Tetragonal Pb2Mo2NO5 from first principles

Pb2Mo2NO5 was built from Sr2Mo2NO5 (P4/mmm) by replacing Sr by Pb.

Our DFT code relaxed the cell in r2SCAN, with our DFT code's soft PAW datasets, plane waves to 500 eV, Gaussian smearing of 0.1 eV. A copy was also relaxed with the hybrid HSE06 (our DFT code) and PBEsol (our DFT code).

Computing times, on virtual CPUs of a shared AMD EPYC server
Method | k-points | One run
r2SCAN (our DFT code) | 9×9×5 | 51 s on 1 CPU
r2SCAN (VASP) | 9×9×5 | not given
PBEsol (our DFT code) | 9×9×5 | 28 s on 1 CPU
r2SCAN+rVV10 (our DFT code) | 9×9×5 | 30 s on 1 CPU
HSE06 (our DFT code) | 9×9×5 | 48 s on 8 CPUs
PBEsol+DMFT (w2dynamics) | 10×10×4 | not given
One run is the wall time to compute the 10-atom cell from scratch, at fixed geometry with those k-points, plus any analysis of its bands, orbitals and charges, which differs between methods. DMFT's k-points and times are for primitive cells, which can have fewer atoms, and one run covers its bands and all the iterations of its loop.

A machine-learned potential finds that this structure, once disturbed, distorts and gains at least 39 meV per atom. HSE06 tends to make a metal's bands too wide and its moments too large, so a GGA is often nearer to measurement. The density of states is a broadened average over interpolated bands, and can be 20% or more from the value at the Fermi level itself.

The crystal is tetragonal (P4/mmm). Its primitive cell in POSCAR format:
Pb2Mo2NO5
1.0
3.9717 0 0
0 3.9717 0
0 0 8.0556
N O Pb Mo
1 5 2 2
Direct
0.5 0.5 0.5
0.5 0.5 0
0 0.5 0.2497
0 0.5 0.7503
0.5 0 0.2497
0.5 0 0.7503
0 0 0
0 0 0.5
0.5 0.5 0.261
0.5 0.5 0.739

Formation energy (eV/atom): r2SCAN gives −1.473, HSE06 gives −1.214, PBEsol gives −1.408
Volume per atom (Å³): r2SCAN gives 12.71, HSE06 gives 12.53, PBEsol gives 12.52
Bulk modulus (GPa): PBEsol gives 209
Density of states at E_F (states/eV per atom): r2SCAN gives 0.26, HSE06 gives 0.21, PBEsol gives 0.26
Shear modulus (GPa): PBEsol gives 72
Debye temperature from elasticity (K): PBEsol gives 400

It has no band gap in r2SCAN, and the states at the Fermi level are mainly Mo d. It has none in HSE06 either. The machine-learned potential MACE-MPA-0 disagrees on the shear modulus, giving 46 GPa. Dynamical mean-field theory (PBEsol+DMFT in w2dynamics; U = 3.7 eV and J = 0.53 eV on Mo d; a static U of 6 eV on N p and 8 eV on O p) describes the paramagnet at 600 K. Such results depend on U and J, and some true Mott insulators stay metals. The paramagnet is a Fermi liquid. It has a mass enhancement of 1.2 and no large unscreened d moment.

At 0 K, PBEsol finds it unstable, with imaginary vibration at the zone centre (down to 49i cm⁻¹).